Relaxed structures: Fe3Co4Ni2Si3

Biaxial strain was applied to Fe3Co4Ni2Si3 in the (0001) plane. Positive strain is tensile. Indices refer to the conventional cell of the ordered crystal (P-3m1). On the cubic axes of the simpler crystal in which Co and Ni aren't told apart, (0001) is of the type {111}. The atoms and the rest of the lattice relaxed, so that the only stress is the imposed one.

Fe3Co4Ni2Si3 (P-3m1), -2% biaxial strain in the (0001) plane, spin-polarized, relaxed in PBE:
{"group": "P-3m1", "cell": {"a": 3.894, "c": 9.979}, "sites": [["Co", "2c", 0, 0, 0.2421], ["Co", "2d", "1/3", "2/3", 0.0811], ["Fe", "1a", 0, 0, 0], ["Fe", "2d", "1/3", "2/3", 0.3267], ["Ni", "2d", "1/3", "2/3", 0.5725], ["Si", "1b", 0, 0, 0.5], ["Si", "2d", "1/3", "2/3", 0.8294]]}

Fe3Co4Ni2Si3 (P-3m1), -1% biaxial strain in the (0001) plane, spin-polarized, relaxed in PBE:
{"group": "P-3m1", "cell": {"a": 3.933, "c": 9.883}, "sites": [["Co", "2c", 0, 0, 0.2439], ["Co", "2d", "1/3", "2/3", 0.0809], ["Fe", "1a", 0, 0, 0], ["Fe", "2d", "1/3", "2/3", 0.3275], ["Ni", "2d", "1/3", "2/3", 0.5752], ["Si", "1b", 0, 0, 0.5], ["Si", "2d", "1/3", "2/3", 0.8296]]}

Fe3Co4Ni2Si3 (P-3m1), +1% biaxial strain in the (0001) plane, spin-polarized, relaxed in PBE:
{"group": "P-3m1", "cell": {"a": 4.013, "c": 9.699}, "sites": [["Co", "2c", 0, 0, 0.249], ["Co", "2d", "1/3", "2/3", 0.0817], ["Fe", "1a", 0, 0, 0], ["Fe", "2d", "1/3", "2/3", 0.3315], ["Ni", "2d", "1/3", "2/3", 0.5855], ["Si", "1b", 0, 0, 0.5], ["Si", "2d", "1/3", "2/3", 0.8323]]}

Fe3Co4Ni2Si3 (P-3m1), +2% biaxial strain in the (0001) plane, spin-polarized, relaxed in PBE:
{"group": "P-3m1", "cell": {"a": 4.052, "c": 9.638}, "sites": [["Co", "2c", 0, 0, 0.2505], ["Co", "2d", "1/3", "2/3", 0.0822], ["Fe", "1a", 0, 0, 0], ["Fe", "2d", "1/3", "2/3", 0.3335], ["Ni", "2d", "1/3", "2/3", 0.5894], ["Si", "1b", 0, 0, 0.5], ["Si", "2d", "1/3", "2/3", 0.8338]]}

Fe3Co4Ni2Si3 (P-3m1), +2% biaxial strain in the (0001) plane, other dimensions held, spin-polarized, relaxed in PBE:
{"group": "P-3m1", "cell": {"a": 4.052, "c": 9.789}, "sites": [["Co", "2c", 0, 0, 0.2496], ["Co", "2d", "1/3", "2/3", 0.0821], ["Fe", "1a", 0, 0, 0], ["Fe", "2d", "1/3", "2/3", 0.3323], ["Ni", "2d", "1/3", "2/3", 0.5878], ["Si", "1b", 0, 0, 0.5], ["Si", "2d", "1/3", "2/3", 0.8331]]}
